Relaxed structures: CdZn3Se2Te2

In CdZn3Se2Te2, one Zn atom in 12 (site 3 of 3) was replaced by Ga or In. All runs used one cell of 32 atoms, in which the atoms and the lattice relaxed.

Ga substituting for Zn (site 3 of 3) in CdZn3Se2Te2 (Pm), 1 in 12, relaxed in PBEsol (VASP):
32
Lattice="0 -8.5001 0 4.873 4.25 6.8857 -9.7949 0 6.9201" pbc="T T T"
Se 1.295 -6.375 4.224
Se 1.295 -2.125 4.224
Te -2.524 -4.25 4.277
Te -2.535 0 4.305
Zn -3.758 -6.364 5.141
Zn -3.758 -2.136 5.141
Zn 3.547 -2.131 5.132
Zn 3.547 2.131 5.132
Cd -7.237 -4.25 5.222
Cd 0.089 -4.25 5.231
Cd -7.247 0 5.23
Cd 0.087 0 5.228
Te 3.641 -2.114 7.748
Te 3.641 2.114 7.748
Te -3.636 -6.266 7.77
Te -3.636 -2.234 7.77
Se -7.401 -4.25 7.876
Se 0 -4.25 7.879
Se -7.446 0 7.889
Se -0.053 0 7.878
Ga -4.981 0 8.499
Zn -5.077 -4.25 8.624
Zn 2.352 -4.25 8.577
Zn 2.308 0 8.561
Zn -8.515 -6.351 8.677
Zn -8.515 -2.149 8.677
Zn -1.092 -2.14 8.665
Zn -1.092 2.14 8.665
Se -1.15 -2.128 11.137
Se -1.15 2.128 11.137
Te -5.003 -4.25 11.211
Te -5.003 0 11.189

In substituting for Zn (site 3 of 3) in CdZn3Se2Te2 (Pm), 1 in 12, relaxed in PBEsol (VASP):
32
Lattice="0 -8.528 0 4.8966 4.264 6.8998 -9.8583 0 6.9455" pbc="T T T"
Zn 1.245 -6.356 1.765
Zn 1.245 -2.172 1.765
Se 1.297 -6.394 4.24
Se 1.297 -2.134 4.24
Se -6.05 -6.4 4.28
Te -2.521 -4.264 4.251
Se -6.05 -2.128 4.28
Te -2.551 0 4.338
Zn -3.765 -6.366 5.136
Zn -3.765 -2.162 5.136
Cd 0.085 -4.264 5.249
Zn 3.552 -2.151 5.156
Cd -7.307 0 5.227
Cd 0.087 0 5.239
Zn 3.552 2.151 5.156
Cd -7.27 -4.264 5.252
Te -3.579 -6.177 7.757
Te -3.579 -2.351 7.757
Te 3.632 -2.121 7.773
Te 3.632 2.121 7.773
Se -7.461 -4.264 7.912
Se 0.032 -4.264 7.906
Se -7.649 0 7.878
Se -0.07 0 7.898
In -5.017 0 8.468
Zn 2.374 -4.264 8.625
Zn 2.296 0 8.551
Zn -5.14 -4.264 8.657
Zn -1.062 -2.161 8.706
Zn -1.062 2.161 8.706
Te -5.053 -4.264 11.239
Te -5.042 0 11.318
